Computed properties of WNi3Ga2 (P4/mmm)

WNi3Ga2 was derived from WCo3Ga2 (P4/mmm) by replacing Co by Ni.

How was it computed?
VASP relaxed the cell in r2SCAN, with PBE PAW potentials (Ni, Ga_d, W_sv), a 450 eV cutoff, Gaussian smearing of 0.1 eV. A copy was also relaxed with PBEsol (VASP) and the machine-learned potential SevenNet-l3i5.

Computing times, on virtual CPUs of a shared AMD EPYC server
Method | k-points | One run
r2SCAN (VASP) | 13×13×4 | not given
r2SCAN (GPAW) | 13×13×4 | 3.8 min on 8 CPUs
PBEsol (VASP) | 13×13×4 | not given
SevenNet-l3i5 | n/a | under 1 s on 1 CPU
One run is the wall time to compute the 6-atom cell from scratch, at fixed geometry with those k-points, plus any analysis of its bands, orbitals and charges, which differs between methods.

The properties listed below are for a state with no moment on Ni. The density of states is a broadened average over interpolated bands, and can be 20% or more from the value at the Fermi level itself.

Where are the atoms?
The crystal is tetragonal (P4/mmm). Its primitive cell in extended XYZ format, in Å:
6
Lattice="2.7392 0 0 0 2.7392 0 0 0 9.8166" pbc="T T T"
Ni 1.37 1.37 4.908
Ni 1.37 1.37 1.78
Ni 1.37 1.37 8.037
Ga 0 0 3.34
Ga 0 0 6.477
W 0 0 0

What does the calculation predict?
Property | r2SCAN | PBEsol | SevenNet-l3i5
Formation energy (eV/atom) | −0.213 | −0.266 | −0.216
Volume per atom (Å³) | 12.28 | 12.19 | 12.39
Bulk modulus (GPa) | n/a | n/a | 214
Density of states within 0.4 eV of E_F (states/eV per atom) | 0.64 | 0.66 | n/a

It has no band gap in r2SCAN, and the states at the Fermi level are mainly Ni d.

What is known of its stability?
At 0 K, SevenNet-l3i5 finds no imaginary vibration at the zone centre.